Si2CN (R-3m)

This crystal was modelled from Ti2CN (R-3m; itself made from TiN by substitution) by replacing Ti by Si.

VASP relaxed the cell in LDA, with PBE PAW potentials (C, N, Si), a 520 eV cutoff, Gaussian smearing of 0.1 eV. A copy was also relaxed with the machine-learned potential PET-MAD-S 1.6.

Computing times, on virtual CPUs of a shared server
Method | k-points | One run
LDA (VASP) | 18×18×18 | 98 s on 1 CPU
r2SCAN (VASP) | 18×18×18 | 5.9 min on 2 CPUs
PET-MAD-S 1.6 | n/a | under 1 s on 1 CPU
One run is the wall time to compute the 4-atom cell from scratch, at fixed geometry with those k-points, plus any analysis of its bands, orbitals and charges, which differs between methods.

A machine-learned potential finds that this structure, once disturbed, distorts and gains at least 543 meV per atom. The density of states is a broadened average over interpolated bands, and can be 20% or more from the value at the Fermi level itself. The formation energy's elemental references include diamond-cubic C. The Fermi velocity is from interpolated bands, which at times puts it 10 to 20% too low.

The crystal is trigonal (R-3m). Its primitive cell in POSCAR format:
Si2CN
1.0
2.8975 0 0
1.4487 -2.5093 0
0 1.6729 -4.7316
C N Si
1 1 2
Direct
0.5 0 0.5
0 0 0
0.2462 0.5076 0.2614
0.7538 0.4924 0.7386

Property | Method and value
Formation energy (eV/atom) | LDA gives 0.073, PET-MAD-S 1.6 gives 0.304
Volume per atom (Å³) | LDA gives 8.60, PET-MAD-S 1.6 gives 8.66
Bulk modulus (GPa) | PET-MAD-S 1.6 gives 225
Density of states at E_F (states/eV per atom) | LDA gives 0.15
Mean Fermi velocity (10⁵ m/s) | LDA gives 11.0

It has no band gap in LDA, and the states at the Fermi level are mainly Si s and Si p.

At 0 K, PET-MAD-S 1.6 finds it unstable, with imaginary vibration in a supercell of 32 atoms (down to 102i cm⁻¹). In LDA it is unstable against its elements.